Relaxed structures: Ca2AgAuAs2

Films of Ca2AgAuAs2 with (11-20) faces were cut to different thicknesses. Each has the bulk's composition, and bare surfaces. The in-plane lattice was held at the bulk's, and all atoms relaxed.

The (11-20) surface of Ca2AgAuAs2 (P-6m2), 4.4 Å film, relaxed in r2SCAN:
12
Lattice="7.8848 0 0 0 7.6768 0 0 0 15.2002" pbc="T T F"
Ag 0 1.064 6.282
As 3.942 1.447 6.37
As 0 6.15 6.65
Au 3.942 6.576 6.651
Ca 1.939 3.896 6.842
Ca 5.946 3.896 6.842
Ca 1.939 0.058 8.358
Ca 5.946 0.058 8.358
As 0 2.311 8.55
Au 3.942 2.738 8.549
As 3.942 5.286 8.831
Ag 0 4.902 8.918

The (11-20) surface of Ca2AgAuAs2 (P-6m2), 4.4 Å film, relaxed in PBEsol:
12
Lattice="7.768 0 0 0 7.6206 0 0 0 15.2002" pbc="T T F"
Ag 0 1.084 6.331
As 3.884 1.412 6.37
As 0 6.133 6.624
Au 3.884 6.504 6.655
Ca 1.913 3.864 6.828
Ca 5.855 3.864 6.828
Ca 1.913 0.054 8.372
Ca 5.855 0.054 8.372
Au 3.884 2.694 8.545
As 0 2.323 8.576
As 3.884 5.222 8.83
Ag 0 4.895 8.869

The (11-20) surface of Ca2AgAuAs2 (P-6m2), 6.6 Å film, relaxed in r2SCAN:
18
Lattice="7.8848 0 0 0 7.6768 0 0 0 17.4004" pbc="T T F"
As 3.942 1.646 6.214
As 0 6.017 6.261
Ag 0 0.857 6.576
Ca 1.983 3.867 6.751
Ca 5.902 3.867 6.751
Au 3.942 6.899 6.81
Au 3.942 2.257 8.7
As 0 2.513 8.7
As 3.942 5.109 8.7
Ag 0 5.269 8.7
Ca 1.896 7.657 8.7
Ca 5.989 7.657 8.7
Ca 1.983 3.867 10.649
Ca 5.902 3.867 10.649
Au 3.942 6.899 10.59
Ag 0 0.857 10.824
As 0 6.017 11.14
As 3.942 1.646 11.187

The (11-20) surface of Ca2AgAuAs2 (P-6m2), 6.6 Å film, relaxed in PBEsol:
18
Lattice="7.768 0 0 0 7.6206 0 0 0 17.4004" pbc="T T F"
As 3.884 1.575 6.251
As 0 6.028 6.286
Ag 0 0.909 6.613
Ca 1.95 3.84 6.736
Ca 5.818 3.84 6.736
Au 3.884 6.761 6.793
Au 3.884 2.291 8.7
As 0 2.538 8.7
As 3.884 5.018 8.7
Ag 0 5.231 8.7
Ca 1.894 7.612 8.7
Ca 5.874 7.612 8.7
Au 3.884 6.761 10.607
Ca 1.95 3.84 10.665
Ca 5.818 3.84 10.665
Ag 0 0.909 10.788
As 3.884 1.575 11.149
As 0 6.028 11.114

The (11-20) surface of Ca2AgAuAs2 (P-6m2), 8.8 Å film, relaxed in r2SCAN:
24
Lattice="7.8848 0 0 0 7.6768 0 0 0 19.6006" pbc="T T F"
As 3.942 1.684 6.232
As 0 6.065 6.406
Ag 0 0.889 6.552
Ca 1.974 3.891 6.73
Ca 5.911 3.891 6.73
Au 3.942 6.941 6.767
As 0 2.527 8.544
As 3.942 5.121 8.588
Au 3.942 2.307 8.7
Ca 1.938 7.624 8.748
Ca 5.947 7.624 8.748
Ag 0 5.173 8.801
Ag 0 1.335 10.8
Ca 1.938 3.786 10.852
Ca 5.947 3.786 10.852
Au 3.942 6.146 10.901
As 3.942 1.283 11.013
As 0 6.365 11.057
Au 3.942 3.102 12.834
Ca 1.974 0.053 12.871
Ca 5.911 0.053 12.871
Ag 0 4.727 13.048
As 0 2.227 13.195
As 3.942 5.523 13.369

The (11-20) surface of Ca2AgAuAs2 (P-6m2), 8.8 Å film, relaxed in PBEsol:
24
Lattice="7.768 0 0 0 7.6206 0 0 0 19.6006" pbc="T T F"
As 3.884 1.606 6.288
As 0 6.054 6.432
Ag 0 0.922 6.579
Ca 1.944 3.856 6.741
Ca 5.824 3.856 6.741
Au 3.884 6.798 6.768
As 0 2.531 8.566
As 3.884 5.046 8.625
Au 3.884 2.356 8.72
Ca 1.918 7.589 8.736
Ca 5.85 7.589 8.736
Ag 0 5.14 8.806
Ag 0 1.33 10.795
Ca 1.918 3.779 10.865
Ca 5.85 3.779 10.865
Au 3.884 6.167 10.881
As 3.884 1.236 10.976
As 0 6.341 11.035
Au 3.884 2.988 12.832
Ca 1.944 0.046 12.859
Ca 5.824 0.046 12.859
Ag 0 4.733 13.022
As 0 2.243 13.168
As 3.884 5.416 13.312
